Relaxed structures: K4Cu2AsSb

A uniaxial stress strained K4Cu2AsSb along [100]. Positive strain is tensile. Indices refer to the conventional cell of the ordered crystal (Amm2). The atoms and the rest of the lattice relaxed, so that the only stress is the imposed one.

K4Cu2AsSb (Amm2), relaxed in PBEsol (GPAW):
{"group": "Amm2", "cell": {"a": 6.063, "b": 10.219, "c": 7.577}, "sites": [["As", "2b", 0.5, 0, 0.9163], ["Cu", "4c", 0.281, 0, 0.6657], ["K", "4d", 0, 0.1621, 0.9934], ["K", "4e", 0.5, 0.1742, 0.3035], ["Sb", "2a", 0, 0, 0.4245]]}

K4Cu2AsSb (Amm2), -1% uniaxial strain along [100], relaxed in HSE06 (VASP):
{"group": "Amm2", "cell": {"a": 6.112, "b": 10.359, "c": 7.784}, "sites": [["As", "2b", 0.5, 0, 0.9101], ["Cu", "4c", 0.2741, 0, 0.6681], ["K", "4d", 0, 0.1625, 0.9986], ["K", "4e", 0.5, 0.1737, 0.299], ["Sb", "2a", 0, 0, 0.4247]]}

K4Cu2AsSb (Amm2), -1% uniaxial strain along [100], relaxed in PBEsol (GPAW):
{"group": "Amm2", "cell": {"a": 5.999, "b": 10.22, "c": 7.625}, "sites": [["As", "2b", 0.5, 0, 0.9156], ["Cu", "4c", 0.2792, 0, 0.666], ["K", "4d", 0, 0.1625, 0.9953], ["K", "4e", 0.5, 0.1745, 0.3023], ["Sb", "2a", 0, 0, 0.4231]]}

K4Cu2AsSb (Amm2), -1% uniaxial strain along [100], relaxed in r2SCAN (VASP):
{"group": "Amm2", "cell": {"a": 6.088, "b": 10.308, "c": 7.678}, "sites": [["As", "2b", 0.5, 0, 0.9142], ["Cu", "4c", 0.2831, 0, 0.6666], ["K", "4d", 0, 0.1608, 0.9937], ["K", "4e", 0.5, 0.1738, 0.3015], ["Sb", "2a", 0, 0, 0.4283]]}

K4Cu2AsSb (Amm2), -2% uniaxial strain along [100], relaxed in HSE06 (VASP):
{"group": "Amm2", "cell": {"a": 6.05, "b": 10.362, "c": 7.83}, "sites": [["As", "2b", 0.5, 0, 0.9098], ["Cu", "4c", 0.2727, 0, 0.6684], ["K", "4d", 0, 0.1627, 0.9998], ["K", "4e", 0.5, 0.1739, 0.298], ["Sb", "2a", 0, 0, 0.4238]]}

K4Cu2AsSb (Amm2), -2% uniaxial strain along [100], relaxed in PBEsol (GPAW):
{"group": "Amm2", "cell": {"a": 5.938, "b": 10.22, "c": 7.671}, "sites": [["As", "2b", 0.5, 0, 0.915], ["Cu", "4c", 0.2773, 0, 0.6665], ["K", "4d", 0, 0.1628, 0.9969], ["K", "4e", 0.5, 0.1747, 0.3011], ["Sb", "2a", 0, 0, 0.4219]]}

K4Cu2AsSb (Amm2), -2% uniaxial strain along [100], relaxed in r2SCAN (VASP):
{"group": "Amm2", "cell": {"a": 6.026, "b": 10.309, "c": 7.724}, "sites": [["As", "2b", 0.5, 0, 0.9138], ["Cu", "4c", 0.2813, 0, 0.6671], ["K", "4d", 0, 0.1612, 0.9954], ["K", "4e", 0.5, 0.1741, 0.3001], ["Sb", "2a", 0, 0, 0.4271]]}

K4Cu2AsSb (Amm2), -3% uniaxial strain along [100], relaxed in HSE06 (VASP):
{"group": "Amm2", "cell": {"a": 5.989, "b": 10.351, "c": 7.865}, "sites": [["As", "2b", 0.5, 0, 0.9098], ["Cu", "4c", 0.2713, 0, 0.6688], ["K", "4d", 0, 0.1629, 0.001], ["K", "4e", 0.5, 0.1743, 0.2969], ["Sb", "2a", 0, 0, 0.4228]]}

K4Cu2AsSb (Amm2), -3% uniaxial strain along [100], relaxed in PBEsol (GPAW):
{"group": "Amm2", "cell": {"a": 5.878, "b": 10.223, "c": 7.716}, "sites": [["As", "2b", 0.5, 0, 0.9145], ["Cu", "4c", 0.2752, 0, 0.667], ["K", "4d", 0, 0.1632, 0.9985], ["K", "4e", 0.5, 0.1752, 0.2999], ["Sb", "2a", 0, 0, 0.4208]]}

K4Cu2AsSb (Amm2), -3% uniaxial strain along [100], relaxed in r2SCAN (VASP):
{"group": "Amm2", "cell": {"a": 5.965, "b": 10.311, "c": 7.771}, "sites": [["As", "2b", 0.5, 0, 0.9134], ["Cu", "4c", 0.2798, 0, 0.6676], ["K", "4d", 0, 0.1615, 0.997], ["K", "4e", 0.5, 0.1746, 0.2987], ["Sb", "2a", 0, 0, 0.4262]]}

K4Cu2AsSb (Amm2), -3% uniaxial strain along [100], other dimensions held, relaxed in HSE06 (VASP):
{"group": "Amm2", "cell": {"a": 5.989, "b": 10.357, "c": 7.741}, "sites": [["As", "2b", 0.5, 0, 0.9127], ["Cu", "4c", 0.2721, 0, 0.6684], ["K", "4d", 0, 0.1629, 0.9995], ["K", "4e", 0.5, 0.1741, 0.2984], ["Sb", "2a", 0, 0, 0.4205]]}

K4Cu2AsSb (Amm2), -3% uniaxial strain along [100], other dimensions held, relaxed in PBEsol (GPAW):
{"group": "Amm2", "cell": {"a": 5.878, "b": 10.218, "c": 7.581}, "sites": [["As", "2b", 0.5, 0, 0.9181], ["Cu", "4c", 0.2761, 0, 0.6668], ["K", "4d", 0, 0.1632, 0.9966], ["K", "4e", 0.5, 0.1752, 0.3015], ["Sb", "2a", 0, 0, 0.4182]]}

K4Cu2AsSb (Amm2), -3% uniaxial strain along [100], other dimensions held, relaxed in r2SCAN (VASP):
{"group": "Amm2", "cell": {"a": 5.965, "b": 10.306, "c": 7.631}, "sites": [["As", "2b", 0.5, 0, 0.9167], ["Cu", "4c", 0.2809, 0, 0.6669], ["K", "4d", 0, 0.1615, 0.9952], ["K", "4e", 0.5, 0.1746, 0.3009], ["Sb", "2a", 0, 0, 0.4235]]}
